Crystal record: InAlS2 (I-42d)

InAlS2 was built from InAlTe2 (I-42d) by replacing Te by S.

HSE06: hybrid DFT (VASP), gave the structure
evGW0@r2SCAN: many-body GW (VASP), at the HSE06 geometry
r2SCAN: meta-GGA DFT (VASP), relaxed for itself

Computing times, on virtual CPUs of a shared Intel Xeon server
Method | k-points | One run
HSE06 (VASP) | 3×3×3 | 4.3 min on 4 CPUs
r2SCAN (VASP) | 4×4×4 | 2.2 min on 1 CPU
mBJ+SOC (VASP) | 4×4×4 | 6 min on 2 CPUs
TASK (VASP) | 4×4×4 | 10 min on 1 CPU
evGW0@r2SCAN (VASP) | 3×3×3 | 18 min on 16 CPUs
One run is the wall time to compute the 8-atom cell from scratch, at fixed geometry with those k-points, plus any analysis of its bands, orbitals and charges, which differs between methods. Semilocal runs correct the energies, forces and stresses of HSE06 (VASP) for a coarse k-mesh, and a single run's time leaves them out.

A machine-learned potential finds that this structure, once disturbed, distorts and gains at least 35 meV per atom. The evGW0@r2SCAN k-mesh misses a band edge, which was reached by a step of 0.17 eV along the r2SCAN bands. The formation energy's elemental references include the S8 molecule. The HSE06 k-mesh is coarse, which can put its gap about 0.05 eV off.

The crystal is tetragonal (I-42d). Its primitive cell in JSON:
{"lattice_angstrom": [[-3.4372, 3.4372, 4.2371], [3.4372, -3.4372, 4.2371], [3.4372, 3.4372, -4.2371]], "species": ["Al", "Al", "In", "In", "S", "S", "S", "S"], "fractional": [[0.5, 0.5, 0.0], [0.25, 0.75, 0.5], [0.0, 0.0, 0.0], [0.75, 0.25, 0.5], [0.375, 0.4779, 0.6029], [0.5221, 0.125, 0.8971], [0.875, 0.7721, 0.3971], [0.2279, 0.625, 0.1029]]}

Band gap (eV): HSE06 gives 2.31, evGW0@r2SCAN gives 2.78, r2SCAN gives 1.91
Formation energy (eV/atom): HSE06 gives −0.815, r2SCAN gives −0.887
Volume per atom (Å³): HSE06 gives 25.03, r2SCAN gives 24.78
Harmonic-mean electron mass (m_e): HSE06 gives 0.411, r2SCAN gives 0.413

In HSE06 the gap is indirect. LDA in the program GPAW disagrees on the volume per atom, giving 22.57 Å³. The machine-learned potential SevenNet-0 has no result, as it relaxes the crystal to another structure.

At 0 K, PBEsol in the program VASP finds it unstable against strain.